Relaxed structures: Sr2Zn3O5

In Sr2Zn3O5, every Zn atom was replaced by Mg, Co or Cd. Each began in the structure of Sr2Zn3O5, and the atoms and the lattice relaxed within its symmetry.

Sr2Zn3O5 (Immm), relaxed in PBEsol:
{"group": "Immm", "cell": {"a": 3.339, "b": 4.193, "c": 18.235}, "sites": [["O", "2d", 0, 0.5, 0], ["O", "4i", 0, 0, 0.106], ["O", "4j", 0, 0.5, 0.2216], ["Sr", "4i", 0, 0, 0.3935], ["Zn", "2a", 0, 0, 0], ["Zn", "4i", 0, 0, 0.2144]]}

Sr2Zn3O5 (Immm), relaxed in HISS:
{"group": "Immm", "cell": {"a": 3.347, "b": 4.198, "c": 18.182}, "sites": [["O", "2d", 0, 0.5, 0], ["O", "4i", 0, 0, 0.106], ["O", "4j", 0, 0.5, 0.2225], ["Sr", "4i", 0, 0, 0.393], ["Zn", "2a", 0, 0, 0], ["Zn", "4i", 0, 0, 0.2146]]}

Sr2Mg3O5 (Immm), relaxed in HSE06:
{"group": "Immm", "cell": {"a": 3.38, "b": 4.105, "c": 18.552}, "sites": [["Mg", "2a", 0, 0, 0], ["Mg", "4i", 0, 0, 0.2157], ["O", "2d", 0, 0.5, 0], ["O", "4i", 0, 0, 0.1072], ["O", "4j", 0, 0.5, 0.2234], ["Sr", "4i", 0, 0, 0.3921]]}

Sr2Mg3O5 (Immm), relaxed in HISS:
{"group": "Immm", "cell": {"a": 3.364, "b": 4.091, "c": 18.488}, "sites": [["Mg", "2a", 0, 0, 0], ["Mg", "4i", 0, 0, 0.2157], ["O", "2d", 0, 0.5, 0], ["O", "4i", 0, 0, 0.1072], ["O", "4j", 0, 0.5, 0.2233], ["Sr", "4i", 0, 0, 0.3919]]}

Sr2Co3O5 (Immm), spin-polarized, relaxed in PBEsol (doubtful):
{"group": "Immm", "cell": {"a": 3.374, "b": 3.949, "c": 17.848}, "sites": [["Co", "2a", 0, 0, 0], ["Co", "4i", 0, 0, 0.2112], ["O", "2d", 0, 0.5, 0], ["O", "4i", 0, 0, 0.1041], ["O", "4j", 0, 0.5, 0.2228], ["Sr", "4i", 0, 0, 0.3957]]}

Sr2Co3O5 (Immm), spin-polarized, relaxed in HISS (doubtful):
{"group": "Immm", "cell": {"a": 3.344, "b": 4.26, "c": 17.92}, "sites": [["Co", "2a", 0, 0, 0], ["Co", "4i", 0, 0, 0.2146], ["O", "2d", 0, 0.5, 0], ["O", "4i", 0, 0, 0.1046], ["O", "4j", 0, 0.5, 0.2233], ["Sr", "4i", 0, 0, 0.395]]}

Sr2Cd3O5 (Immm), unstable to distortion according to a learned potential, relaxed in r2SCAN:
{"group": "Immm", "cell": {"a": 3.378, "b": 4.498, "c": 20.099}, "sites": [["Cd", "2a", 0, 0, 0], ["Cd", "4i", 0, 0, 0.2136], ["O", "2d", 0, 0.5, 0], ["O", "4i", 0, 0, 0.1054], ["O", "4j", 0, 0.5, 0.2082], ["Sr", "4i", 0, 0, 0.3972]]}

Sr2Cd3O5 (Immm), unstable to distortion according to a learned potential, relaxed in HSE06:
{"group": "Immm", "cell": {"a": 3.398, "b": 4.512, "c": 20.0}, "sites": [["Cd", "2a", 0, 0, 0], ["Cd", "4i", 0, 0, 0.2137], ["O", "2d", 0, 0.5, 0], ["O", "4i", 0, 0, 0.1054], ["O", "4j", 0, 0.5, 0.209], ["Sr", "4i", 0, 0, 0.3972]]}

Sr2Cd3O5 (Immm), unstable to distortion according to a learned potential, relaxed in HISS:
{"group": "Immm", "cell": {"a": 3.379, "b": 4.487, "c": 19.906}, "sites": [["Cd", "2a", 0, 0, 0], ["Cd", "4i", 0, 0, 0.2135], ["O", "2d", 0, 0.5, 0], ["O", "4i", 0, 0, 0.1053], ["O", "4j", 0, 0.5, 0.2096], ["Sr", "4i", 0, 0, 0.3969]]}

Sr2Cd3O5 (Immm), held on the lattice of Sr2Zn3O5, relaxed in PBEsol:
{"group": "Immm", "cell": {"a": 3.339, "b": 4.193, "c": 18.235}, "sites": [["Cd", "2a", 0, 0, 0], ["Cd", "4i", 0, 0, 0.22], ["O", "2d", 0, 0.5, 0], ["O", "4i", 0, 0, 0.1085], ["O", "4j", 0, 0.5, 0.2016], ["Sr", "4i", 0, 0, 0.3979]]}

Sr2Cd3O5 (Immm), held on the lattice of Sr2Zn3O5, relaxed in r2SCAN:
{"group": "Immm", "cell": {"a": 3.361, "b": 4.2, "c": 18.298}, "sites": [["Cd", "2a", 0, 0, 0], ["Cd", "4i", 0, 0, 0.2198], ["O", "2d", 0, 0.5, 0], ["O", "4i", 0, 0, 0.1085], ["O", "4j", 0, 0.5, 0.2029], ["Sr", "4i", 0, 0, 0.3975]]}

Sr2Cd3O5 (Immm), held on the lattice of Sr2Zn3O5, relaxed in HSE06:
{"group": "Immm", "cell": {"a": 3.364, "b": 4.213, "c": 18.31}, "sites": [["Cd", "2a", 0, 0, 0], ["Cd", "4i", 0, 0, 0.2193], ["O", "2d", 0, 0.5, 0], ["O", "4i", 0, 0, 0.1083], ["O", "4j", 0, 0.5, 0.2039], ["Sr", "4i", 0, 0, 0.3973]]}

Sr2Cd3O5 (Immm), held on the lattice of Sr2Zn3O5, relaxed in HISS:
{"group": "Immm", "cell": {"a": 3.347, "b": 4.198, "c": 18.181}, "sites": [["Cd", "2a", 0, 0, 0], ["Cd", "4i", 0, 0, 0.2192], ["O", "2d", 0, 0.5, 0], ["O", "4i", 0, 0, 0.1083], ["O", "4j", 0, 0.5, 0.2046], ["Sr", "4i", 0, 0, 0.3971]]}
